Relaxed structures: Hf3Nb4C2N5

In Hf3Nb4C2N5, one N atom in 10 (site 3 of 5) was replaced by O, P or Se. All runs used one cell of 28 atoms, in which the atoms and the lattice relaxed.

Hf3Nb4C2N5 (P1), relaxed in r2SCAN:
28
Lattice="0.0029 -6.3159 0.0014 6.9728 -1.5822 -0.0631 3.9695 1.5755 7.1895" pbc="T T T"
N 6.923 -4.739 -0.046
N 6.922 -1.581 -0.046
Hf 4.7 -4.739 0.5
Hf 4.699 -1.581 0.499
N 2.556 -4.738 1.039
N 2.555 -1.58 1.039
Hf 7.336 -6.319 1.479
Hf 7.335 -3.161 1.479
C 5.167 -6.319 1.994
C 5.166 -3.161 1.993
Nb 3.044 -3.162 2.579
Nb 3.043 -0.004 2.578
N 7.72 -4.741 3.021
N 7.718 -1.583 3.02
Nb 5.349 -4.742 3.552
Nb 5.348 -1.584 3.551
N 3.222 -4.74 4.162
N 3.22 -1.582 4.161
Hf 7.999 -6.321 4.577
Hf 7.998 -3.163 4.576
C 5.864 -3.162 5.078
C 5.863 -0.004 5.077
Nb 3.788 -3.158 5.672
Nb 3.786 0 5.671
N 8.385 -4.743 6.086
N 8.383 -1.585 6.085
Nb 6.073 -4.742 6.581
Nb 6.072 -1.584 6.58

Hf3Nb4C2N5 (P1), relaxed in PBEsol:
28
Lattice="-0.0001 -6.2906 0.0005 6.913 -1.5725 -0.0331 3.9673 1.5722 7.1369" pbc="T T T"
Hf 4.675 -4.718 0.509
Hf 4.675 -1.573 0.509
N 2.542 -4.718 1.041
N 2.542 -1.573 1.041
Hf 7.276 -6.29 1.492
Hf 7.276 -3.144 1.492
C 5.111 -6.29 2.022
C 5.111 -3.145 2.022
Nb 2.996 -3.147 2.555
Nb 2.996 -0.002 2.554
N 7.644 -4.717 3.023
N 7.644 -1.572 3.022
Nb 5.344 -4.719 3.568
Nb 5.344 -1.573 3.568
N 3.222 -4.719 4.111
N 3.222 -1.574 4.111
Hf 7.953 -6.291 4.56
Hf 7.953 -3.145 4.56
C 5.826 -3.145 5.076
C 5.826 0 5.076
Nb 3.742 -3.144 5.603
Nb 3.742 0.001 5.603
N 8.347 -4.718 6.067
N 8.347 -1.573 6.066
Nb 6.08 -4.718 6.565
Nb 6.08 -1.573 6.565
N 10.845 -3.146 7.092
N 10.845 -0.001 7.092

Hf3Nb4C2N5 (P1), relaxed in r2SCAN+rVV10:
28
Lattice="0.0024 -6.3048 0.0013 6.955 -1.5788 -0.0588 3.964 1.5732 7.1745" pbc="T T T"
N 6.906 -4.731 -0.043
N 6.904 -1.578 -0.044
Hf 4.691 -4.731 0.5
Hf 4.69 -1.578 0.499
N 2.55 -4.729 1.038
N 2.549 -1.577 1.037
Hf 7.318 -6.307 1.48
Hf 7.317 -3.155 1.479
C 5.154 -6.307 1.994
C 5.153 -3.155 1.993
Nb 3.033 -3.156 2.572
Nb 3.032 -0.004 2.572
N 7.699 -4.732 3.018
N 7.698 -1.579 3.017
Nb 5.341 -4.732 3.55
Nb 5.34 -1.58 3.549
N 3.215 -4.732 4.152
N 3.214 -1.579 4.151
Hf 7.982 -6.309 4.569
Hf 7.981 -3.157 4.569
C 5.852 -3.155 5.071
C 5.851 -0.003 5.07
Nb 3.775 -3.153 5.657
Nb 3.774 -0.001 5.656
N 8.37 -4.734 6.076
N 8.369 -1.581 6.076
Nb 6.066 -4.732 6.573
Nb 6.065 -1.58 6.573

Hf3Nb4C2N5 (P1), relaxed in HSE06:
28
Lattice="0.0045 -6.2875 0.0007 6.9457 -1.5768 -0.0655 3.9509 1.5682 7.1645" pbc="T T T"
N 6.898 -4.718 -0.058
N 6.896 -1.574 -0.058
Hf 4.68 -4.718 0.499
Hf 4.678 -1.575 0.499
N 2.545 -4.717 1.033
N 2.543 -1.574 1.033
Hf 7.311 -6.292 1.466
Hf 7.309 -3.149 1.465
C 5.145 -6.292 1.993
C 5.143 -3.148 1.993
Nb 3.032 -3.149 2.574
Nb 3.03 -0.005 2.573
N 7.691 -4.721 3.007
N 7.689 -1.577 3.007
Nb 5.325 -4.723 3.537
Nb 5.322 -1.579 3.536
N 3.217 -4.718 4.146
N 3.215 -1.574 4.146
Hf 7.968 -6.294 4.558
Hf 7.966 -3.151 4.557
C 5.833 -3.15 5.059
C 5.83 -0.006 5.058
Nb 3.775 -3.141 5.655
Nb 3.773 0.002 5.655
N 8.353 -4.723 6.061
N 8.351 -1.579 6.06
Nb 6.046 -4.722 6.555
Nb 6.044 -1.579 6.555

Hf3Nb4C2N5 (P1), relaxed in HSEsol:
28
Lattice="0.0028 -6.2583 0.0023 6.9004 -1.5676 -0.0494 3.9416 1.5602 7.1179" pbc="T T T"
Hf 4.657 -4.697 0.505
Hf 4.656 -1.567 0.503
N 2.533 -4.694 1.032
N 2.531 -1.565 1.031
Hf 7.264 -6.261 1.471
Hf 7.263 -3.132 1.47
C 5.108 -6.261 2
C 5.107 -3.132 1.999
Nb 3.002 -3.135 2.554
Nb 3.001 -0.006 2.553
N 7.638 -4.697 3.002
N 7.637 -1.568 3
Nb 5.307 -4.698 3.539
Nb 5.306 -1.569 3.538
N 3.205 -4.698 4.115
N 3.204 -1.569 4.114
Hf 7.928 -6.264 4.539
Hf 7.927 -3.134 4.538
C 5.808 -3.132 5.043
C 5.807 -0.003 5.042
Nb 3.747 -3.131 5.605
Nb 3.745 -0.002 5.603
N 8.317 -4.7 6.037
N 8.315 -1.571 6.036
Nb 6.032 -4.698 6.53
Nb 6.031 -1.569 6.528
N 10.797 -3.136 7.067
N 10.795 -0.007 7.066

O substituting for N (site 3 of 5) in Hf3Nb4C2N5 (P1), 1 in 10, relaxed in r2SCAN:
28
Lattice="0.001 -6.3099 0.0067 6.9592 -1.5785 -0.0488 3.9762 1.5693 7.2396" pbc="T T T"
N 6.902 -4.727 -0.045
N 6.886 -1.586 0.025
Hf 4.703 -1.556 0.536
Hf 4.677 -4.775 0.558
N 2.539 -1.597 0.939
N 2.573 -4.723 1.071
Hf 7.363 -6.326 1.495
Hf 7.322 -3.148 1.508
C 5.145 -6.305 2.037
C 5.136 -3.168 2.008
Nb 3.014 -2.998 2.606
Nb 2.997 -0.172 2.601
N 7.704 -4.74 3.06
N 7.695 -1.579 3.066
Nb 5.354 -4.709 3.626
Nb 5.323 -1.589 3.57
N 3.235 -4.749 4.126
N 3.253 -1.567 4.324
Hf 8.009 -6.277 4.57
Hf 8.021 -3.191 4.577
C 5.882 -3.142 5.111
C 5.879 -0.015 5.105
Nb 3.789 -3.237 5.749
Nb 3.85 0.071 5.728
N 8.386 -4.746 6.142
O 8.382 -1.579 6.125
Nb 6.05 -4.731 6.635
Nb 6.021 -1.601 6.62

O substituting for N (site 3 of 5) in Hf3Nb4C2N5 (P1), 1 in 10, relaxed in PBEsol:
28
Lattice="0.0001 -6.2911 0.0024 6.9147 -1.5728 -0.0347 3.9662 1.57 7.1514" pbc="T T T"
N 6.868 -1.574 -0.009
Hf 4.673 -4.754 0.542
Hf 4.684 -1.549 0.536
N 2.533 -1.589 0.975
N 2.564 -4.709 1.076
Hf 7.303 -6.302 1.488
Hf 7.276 -3.137 1.495
C 5.112 -6.289 2.035
C 5.107 -3.152 2.008
Nb 2.995 -3.048 2.57
Nb 2.976 -0.108 2.561
N 7.643 -4.721 3.028
N 7.64 -1.571 3.037
Nb 5.344 -4.696 3.578
Nb 5.334 -1.591 3.561
N 3.215 -4.734 4.061
N 3.236 -1.555 4.219
Hf 7.95 -6.258 4.532
Hf 7.961 -3.18 4.534
C 5.839 -3.138 5.086
C 5.837 -0.006 5.072
Nb 3.739 -3.209 5.63
Nb 3.811 0.07 5.617
N 8.352 -4.726 6.081
O 8.336 -1.572 6.066
Nb 6.076 -4.713 6.583
Nb 6.018 -1.588 6.589
N 10.827 -3.142 7.081

O substituting for N (site 3 of 5) in Hf3Nb4C2N5 (P1), 1 in 10, relaxed in r2SCAN+rVV10:
28
Lattice="0.001 -6.2995 0.0057 6.9433 -1.576 -0.0486 3.9674 1.5678 7.2184" pbc="T T T"
N 6.873 -1.582 0.023
Hf 4.692 -1.554 0.533
Hf 4.671 -4.766 0.551
N 2.533 -1.595 0.941
N 2.567 -4.715 1.07
Hf 7.343 -6.315 1.49
Hf 7.306 -3.143 1.503
C 5.134 -6.294 2.031
C 5.126 -3.163 2.002
Nb 3.007 -3.003 2.598
Nb 2.988 -0.162 2.591
N 7.684 -4.732 3.05
N 7.675 -1.575 3.057
Nb 5.345 -4.701 3.612
Nb 5.316 -1.588 3.561
N 3.224 -4.742 4.109
N 3.244 -1.563 4.306
Hf 7.989 -6.268 4.559
Hf 8.002 -3.185 4.564
C 5.869 -3.136 5.1
C 5.865 -0.014 5.093
Nb 3.775 -3.231 5.726
Nb 3.836 0.074 5.708
N 8.369 -4.738 6.124
O 8.366 -1.576 6.108
Nb 6.043 -4.722 6.619
Nb 6.012 -1.597 6.608
N 10.852 -3.151 7.169

O substituting for N (site 3 of 5) in Hf3Nb4C2N5 (P1), 1 in 10, relaxed in HSE06:
28
Lattice="0.0001 -6.2827 0.009 6.932 -1.5707 -0.0458 3.9634 1.5604 7.2226" pbc="T T T"
N 6.857 -1.583 0.023
Hf 4.684 -1.551 0.532
Hf 4.652 -4.755 0.565
N 2.529 -1.594 0.936
N 2.557 -4.701 1.063
Hf 7.336 -6.3 1.487
Hf 7.294 -3.132 1.5
C 5.12 -6.279 2.044
C 5.109 -3.152 2.016
Nb 2.996 -2.97 2.608
Nb 2.985 -0.184 2.603
N 7.673 -4.72 3.054
N 7.666 -1.572 3.062
Nb 5.339 -4.685 3.633
Nb 5.294 -1.576 3.561
N 3.236 -4.73 4.119
N 3.256 -1.566 4.319
Hf 7.984 -6.251 4.564
Hf 8 -3.174 4.567
C 5.857 -3.127 5.1
C 5.854 -0.013 5.093
Nb 3.782 -3.232 5.749
Nb 3.841 0.067 5.723
N 8.357 -4.725 6.13
O 8.354 -1.573 6.112
Nb 6.018 -4.711 6.624
Nb 5.998 -1.593 6.59
N 10.84 -3.145 7.174

P substituting for N (site 3 of 5) in Hf3Nb4C2N5 (P1), 1 in 10, relaxed in r2SCAN:
28
Lattice="0.0023 -6.3924 -0.0063 7.0098 -1.6007 -0.0279 4.0304 1.6039 7.3721" pbc="T T T"
N 6.981 -4.806 -0.006
N 6.955 -1.569 0.066
Hf 4.739 -1.51 0.625
Hf 4.693 -4.883 0.674
N 2.54 -1.596 0.974
N 2.572 -4.813 1.094
Hf 7.442 -6.414 1.527
Hf 7.372 -3.179 1.516
C 5.164 -3.211 2.106
C 5.209 -6.391 2.158
Nb 3.028 -2.996 2.635
Nb 3.015 -0.21 2.67
N 7.76 -4.803 3.037
N 7.773 -1.6 3.085
Nb 5.413 -4.795 3.745
Nb 5.366 -1.619 3.653
N 3.308 -4.783 4.158
N 3.32 -1.607 4.376
Hf 8.122 -6.314 4.594
Hf 8.077 -3.282 4.599
C 5.915 -3.185 5.219
C 5.962 -0.007 5.174
Nb 3.815 -3.261 5.848
Nb 3.899 0.152 5.852
N 8.451 -4.805 6.26
P 8.493 -1.614 6.291
Nb 6.118 -4.809 6.737
Nb 6.075 -1.55 6.665

P substituting for N (site 3 of 5) in Hf3Nb4C2N5 (P1), 1 in 10, relaxed in PBEsol:
28
Lattice="0.0012 -6.3611 -0.002 6.9686 -1.5916 -0.0176 4.0164 1.5919 7.274" pbc="T T T"
N 6.936 -7.929 0.016
Hf 4.716 -1.508 0.636
Hf 4.693 -4.865 0.659
N 2.534 -1.582 0.998
N 2.565 -4.784 1.107
Hf 7.375 -6.384 1.513
Hf 7.326 -3.164 1.503
C 5.138 -3.19 2.098
C 5.178 -6.364 2.16
Nb 3.01 -3.043 2.602
Nb 2.997 -0.152 2.636
N 7.697 -4.776 2.997
N 7.713 -1.594 3.056
Nb 5.397 -4.761 3.681
Nb 5.384 -1.612 3.651
N 3.285 -4.765 4.092
N 3.302 -1.594 4.286
Hf 8.061 -6.28 4.539
Hf 8.02 -3.269 4.545
C 5.93 -0.002 5.141
C 5.879 -3.177 5.188
Nb 3.77 -3.24 5.736
Nb 3.861 0.121 5.728
N 8.413 -4.78 6.196
P 8.451 -1.604 6.215
Nb 6.139 -4.784 6.672
Nb 6.067 -1.553 6.651
N 10.936 -3.192 7.238

P substituting for N (site 3 of 5) in Hf3Nb4C2N5 (P1), 1 in 10, relaxed in r2SCAN+rVV10:
28
Lattice="0.0025 -6.3779 -0.006 6.9952 -1.5973 -0.0248 4.0249 1.5997 7.3519" pbc="T T T"
N 6.962 -4.795 -0.007
N 6.942 -1.567 0.064
Hf 4.73 -1.508 0.628
Hf 4.688 -4.874 0.67
N 2.533 -1.593 0.97
N 2.568 -4.8 1.096
Hf 7.422 -6.4 1.526
Hf 7.356 -3.172 1.516
C 5.155 -3.204 2.103
C 5.2 -6.377 2.157
Nb 3.019 -2.995 2.626
Nb 3.007 -0.202 2.662
N 7.74 -4.791 3.03
N 7.754 -1.597 3.081
Nb 5.405 -4.781 3.732
Nb 5.364 -1.617 3.651
N 3.3 -4.772 4.142
N 3.316 -1.602 4.365
Hf 8.107 -6.299 4.582
Hf 8.066 -3.274 4.588
C 5.907 -3.179 5.209
C 5.953 -0.007 5.165
Nb 3.804 -3.254 5.829
Nb 3.89 0.148 5.831
N 8.439 -4.794 6.248
P 8.478 -1.609 6.276
Nb 6.114 -4.798 6.723
Nb 6.068 -1.551 6.66

P substituting for N (site 3 of 5) in Hf3Nb4C2N5 (P1), 1 in 10, relaxed in HSE06:
28
Lattice="0.0023 -6.3686 -0.0069 6.9838 -1.5947 -0.0327 4.0103 1.5985 7.3488" pbc="T T T"
N 6.958 -4.782 -0.021
N 6.919 -1.564 0.053
Hf 4.73 -1.497 0.607
Hf 4.668 -4.865 0.677
N 2.538 -1.592 0.978
N 2.558 -4.788 1.082
Hf 7.417 -6.392 1.513
Hf 7.341 -3.161 1.494
C 5.136 -3.193 2.103
C 5.186 -6.37 2.156
Nb 3.013 -2.97 2.629
Nb 3.005 -0.218 2.668
N 7.732 -4.785 3.019
N 7.746 -1.594 3.07
Nb 5.328 -1.605 3.627
Nb 5.396 -4.774 3.747
N 3.301 -4.764 4.148
N 3.311 -1.605 4.364
Hf 8.085 -6.29 4.583
Hf 8.052 -3.267 4.574
C 5.887 -3.174 5.191
C 5.931 -0.01 5.161
Nb 3.803 -3.25 5.84
Nb 3.887 0.147 5.836
N 8.418 -4.786 6.234
P 8.458 -1.611 6.269
Nb 6.041 -1.565 6.624
Nb 6.076 -4.792 6.726

Se substituting for N (site 3 of 5) in Hf3Nb4C2N5 (P1), 1 in 10, relaxed in r2SCAN:
28
Lattice="0.0076 -6.3965 -0.0116 7.0425 -1.6075 -0.0149 4.062 1.6075 7.4204" pbc="T T T"
N 6.942 -4.795 0.027
N 6.975 -1.584 0.058
Hf 4.729 -4.921 0.738
Hf 4.752 -1.488 0.718
N 2.555 -1.598 0.966
N 2.59 -4.804 1.1
Hf 7.488 -6.423 1.533
Hf 7.42 -3.187 1.53
C 5.196 -3.208 2.129
C 5.258 -6.397 2.211
Nb 3.047 -3.004 2.654
Nb 3.022 -0.198 2.697
N 7.785 -4.806 3.028
N 7.814 -1.599 3.104
Nb 5.415 -4.787 3.75
Nb 5.413 -1.61 3.718
N 3.349 -4.788 4.225
N 3.353 -1.585 4.414
Hf 8.146 -3.315 4.549
Hf 8.179 -6.264 4.556
C 5.98 -3.202 5.23
C 6.042 -0.017 5.216
Nb 3.851 -3.216 5.914
Nb 4.005 0.097 5.913
N 8.509 -4.807 6.294
Se 8.534 -1.609 6.334
Nb 6.177 -4.825 6.743
Nb 6.019 -1.627 6.738

Se substituting for N (site 3 of 5) in Hf3Nb4C2N5 (P1), 1 in 10, relaxed in PBEsol:
28
Lattice="0.0018 -6.3719 -0.0041 7.0039 -1.595 -0.0112 4.0437 1.5965 7.306" pbc="T T T"
N 6.88 -4.783 -0.002
Hf 4.719 -4.898 0.722
Hf 4.737 -1.483 0.712
N 2.559 -1.587 1.009
N 2.577 -4.789 1.099
Hf 7.421 -6.389 1.507
Hf 7.366 -3.178 1.506
C 5.17 -3.183 2.117
C 5.222 -6.376 2.198
Nb 3.033 -3.078 2.621
Nb 3.008 -0.127 2.661
N 7.721 -4.776 2.976
N 7.756 -1.595 3.057
Nb 5.395 -4.77 3.683
Nb 5.434 -1.593 3.694
N 3.325 -4.785 4.181
N 3.313 -1.569 4.295
Hf 8.123 -6.235 4.479
Hf 8.049 -3.308 4.496
C 5.927 -3.183 5.209
C 6.023 -0.011 5.162
Nb 3.797 -3.17 5.774
Nb 3.974 0.021 5.784
N 8.46 -4.781 6.216
Se 8.494 -1.594 6.232
Nb 6.19 -4.806 6.664
Nb 6.017 -1.585 6.724
N 11.005 -6.356 7.283

Se substituting for N (site 3 of 5) in Hf3Nb4C2N5 (P1), 1 in 10, relaxed in r2SCAN+rVV10:
28
Lattice="0.0085 -6.3843 -0.0106 7.0281 -1.6054 -0.0126 4.0554 1.6028 7.3978" pbc="T T T"
N 6.924 -4.786 0.026
N 6.96 -1.583 0.055
Hf 4.723 -4.915 0.733
Hf 4.742 -1.487 0.718
N 2.549 -1.598 0.964
N 2.585 -4.793 1.099
Hf 7.468 -6.412 1.531
Hf 7.402 -3.181 1.527
C 5.187 -3.202 2.125
C 5.249 -6.386 2.208
Nb 3.04 -3.007 2.647
Nb 3.015 -0.191 2.687
N 7.765 -4.798 3.019
N 7.794 -1.597 3.098
Nb 5.411 -4.778 3.739
Nb 5.412 -1.608 3.712
N 3.342 -4.782 4.211
N 3.348 -1.582 4.399
Hf 8.165 -6.253 4.543
Hf 8.132 -3.311 4.538
C 5.972 -3.197 5.22
C 6.034 -0.019 5.205
Nb 3.841 -3.211 5.893
Nb 3.995 0.092 5.887
N 8.496 -4.799 6.28
Se 8.519 -1.606 6.316
Nb 6.173 -4.816 6.729
Nb 6.012 -1.626 6.729

Se substituting for N (site 3 of 5) in Hf3Nb4C2N5 (P1), 1 in 10, relaxed in HSE06:
28
Lattice="0.0099 -6.3678 -0.0151 7.0165 -1.6029 -0.0133 4.0486 1.6029 7.403" pbc="T T T"
N 6.92 -4.767 0.018
N 6.948 -1.576 0.05
Hf 4.71 -4.897 0.739
Hf 4.731 -1.482 0.714
N 2.545 -1.59 0.953
N 2.58 -4.778 1.09
Hf 7.461 -6.396 1.526
Hf 7.399 -3.17 1.52
C 5.175 -3.19 2.134
C 5.237 -6.371 2.213
Nb 3.03 -2.98 2.652
Nb 3.011 -0.21 2.694
N 7.748 -4.785 3.019
N 7.783 -1.59 3.098
Nb 5.398 -4.763 3.747
Nb 5.388 -1.603 3.714
N 3.352 -4.766 4.212
N 3.355 -1.578 4.408
Hf 8.161 -6.239 4.543
Hf 8.136 -3.298 4.535
C 5.958 -3.192 5.213
C 6.014 -0.023 5.207
Nb 3.844 -3.193 5.905
Nb 3.992 0.103 5.9
N 8.485 -4.785 6.277
Se 8.504 -1.602 6.321
Nb 6.152 -4.812 6.723
Nb 5.996 -1.638 6.712

Se substituting for N (site 3 of 5) in Hf3Nb4C2N5 (P1), 1 in 10, relaxed in HSEsol:
28
Lattice="0.0097 -6.3299 -0.0132 6.9754 -1.5932 -0.0076 4.0303 1.5913 7.3467" pbc="T T T"
N 6.872 -4.739 0.015
N 6.908 -1.569 0.045
Hf 4.688 -4.871 0.73
Hf 4.706 -1.476 0.711
N 2.531 -1.582 0.951
N 2.566 -4.751 1.088
Hf 7.409 -6.358 1.519
Hf 7.353 -3.152 1.514
C 5.145 -3.171 2.125
C 5.206 -6.334 2.204
Nb 3.008 -2.974 2.631
Nb 2.991 -0.199 2.673
N 7.696 -4.757 2.999
N 7.733 -1.583 3.079
Nb 5.38 -4.734 3.72
Nb 5.374 -1.593 3.696
N 3.335 -4.74 4.178
N 3.34 -1.566 4.37
Hf 8.118 -6.202 4.512
Hf 8.09 -3.28 4.506
C 5.93 -3.172 5.188
C 5.988 -0.024 5.176
Nb 3.968 0.096 5.849
Nb 3.818 -3.176 5.853
N 8.443 -4.757 6.24
Se 8.459 -1.592 6.275
Nb 6.131 -4.784 6.685
Nb 5.972 -1.626 6.682
